Crystal record: Gd2Cd6Si3 (P-62m)

The starting structure is that of Sm2Zn6Ge3 (P-62m), with Sm replaced by Gd, Zn replaced by Cd, and Ge replaced by Si.

VASP relaxed the atoms and the lattice in PBE+U, with PBE PAW potentials (Si, Cd, Gd), a 520 eV cutoff, Gaussian smearing of 0.1 eV, U = 6 eV on Gd f and 4×4×3 k-points along the computed cell's own vectors. The spins are collinear and spin–orbit coupling is left out, so no moment has an orbital part. An atom's moment is the part within a sphere round it, so the atoms' moments needn't add up to the cell's. In a test, a search of spin orders like the one below ended with antiparallel spins for three in four known antiferromagnets, and with parallel ones for seven in eight ferromagnets.

Computing times, on virtual CPUs of a shared Intel Xeon server
Method | k-points | Work | Runs | Total CPU time
PBE+U (VASP) | 4×4×3 | 1 cell of 22 atoms, relaxed | 8 | 10 h
A total includes any relaxation, mostly from another method's geometry, and further runs for band edges, spin states, other properties or references, whose cells and meshes can differ.

The PBE+U formation energy is against the pure elements, each relaxed by the same method, and has no fitted corrections. In a test on known compounds, such values lay typically 0.05 eV per atom from measured enthalpies, and over 0.18 in one case of ten. It doesn't show whether the crystal is stable against other compounds.

Net spin moment of the 22-atom cell: PBE+U gives 0.00 μB
Formation energy: PBE+U gives −0.159 eV/atom
Volume: PBE+U gives 22.24 Å³ per atom

In PBE+U the state given has antiparallel spins that cancel, and no gap or one of under 0.1 eV. Its spins started with sizes of 7 μB on Gd. The cell was doubled to hold this order. The crystal was first relaxed from a start with parallel spins, and two other patterns of signs were then tried at that geometry. The lower lay 9 meV per atom of Gd below the first state, so it was relaxed in its turn and is the one given. The first had parallel spins, with a net moment of 28.26 μB for this cell. So small a difference leaves the true order open. The relaxation kept the symmetry of the atoms and their starting spins. Any distortions of under 0.02 Å were then averaged out.

The crystal is hexagonal (P-62m). Its 22-atom cell in extended XYZ format, in Å:
22
Lattice="8.1681 0 0 -4.0841 7.0738 0 0 0 8.4664" pbc="T T T"
Si 3.223 0 2.117
Si 2.473 4.283 2.117
Si -1.612 2.791 2.117
Si 3.223 0 6.35
Si 2.473 4.283 6.35
Si -1.612 2.791 6.35
Cd 5.772 0 2.117
Cd -2.886 4.999 2.117
Cd 1.665 0 0
Cd 3.251 5.632 0
Cd 1.198 2.075 2.117
Cd -0.833 1.442 0
Cd 5.772 0 6.35
Cd -2.886 4.999 6.35
Cd 1.665 0 4.233
Cd 3.251 5.632 4.233
Cd 1.198 2.075 6.35
Cd -0.833 1.442 4.233
Gd 4.084 2.358 0
Gd 0 4.716 0
Gd 4.084 2.358 4.233
Gd 0 4.716 4.233

Spin moments in μB, in the same order of atoms:
PBE+U: 0.00 0.00 0.00 0.00 0.00 0.00 0.00 0.00 0.00 0.00 0.00 0.00 0.00 0.00 0.00 0.00 0.00 0.00 6.94 −6.94 −6.94 6.94